Computed properties of PbGe4Si7 (Cm)

PbGe4Si7 was derived from SnGe4Si7 (Cm; itself made from Si by substitution) by replacing Sn by Pb.

r2SCAN: meta-GGA DFT, gave the structure
PBEsol: plane-wave DFT, relaxed for itself
SevenNet-0: machine-learned potential, relaxed for itself

Computing times, on virtual CPUs of a shared Intel Xeon (Granite Rapids) server
Method | k-points | One run
r2SCAN | 9×9×4 | 3.9 min on 4 CPUs
PBEsol | 9×9×4 | 3.4 min on 2 CPUs
r2SCAN+rVV10+SOC | 9×9×4 | 13 min on 4 CPUs
SevenNet-0 | n/a | under 1 s on 1 CPU
One run is the wall time to compute the 12-atom cell from scratch, at fixed geometry with those k-points, plus any analysis of its bands, orbitals and charges, which differs between methods.

Property | r2SCAN | PBEsol | SevenNet-0
Formation energy (eV/atom) | 0.119 | 0.121 | 0.122
Volume per atom (Å³) | 22.31 | 22.18 | 23.18
Bulk modulus (GPa) | 79 | 76 | 62
Shear modulus (GPa) | 55 | 46 | 24
Debye temperature from elasticity (K) | 417 | 384 | 281
Highest TO phonon at Γ (cm⁻¹) | n/a | 477 | 411

It has no band gap in r2SCAN.

At 0 K, PBEsol finds no imaginary vibration at the zone centre. In r2SCAN it is unstable against its elements.

The crystal is monoclinic (Cm). Its primitive cell in POSCAR format:
PbGe4Si7
1.0
0 -3.9594 0
-7.3922 1.9797 0.0084
2.6259 0 -9.1487
Si Ge Pb
7 4 1
Direct
0.3725 0.7449 0.295
0.965 0.9301 0.3709
0.2445 0.489 0.3976
0.0287 0.0574 0.6318
0.9199 0.8399 0.772
0.4282 0.8563 0.9124
0.5735 0.1469 0.0921
0.0874 0.1749 0.241
0.6211 0.2421 0.7069
0.6992 0.3984 0.9716
0.3026 0.6052 0.0333
0.7574 0.5148 0.5753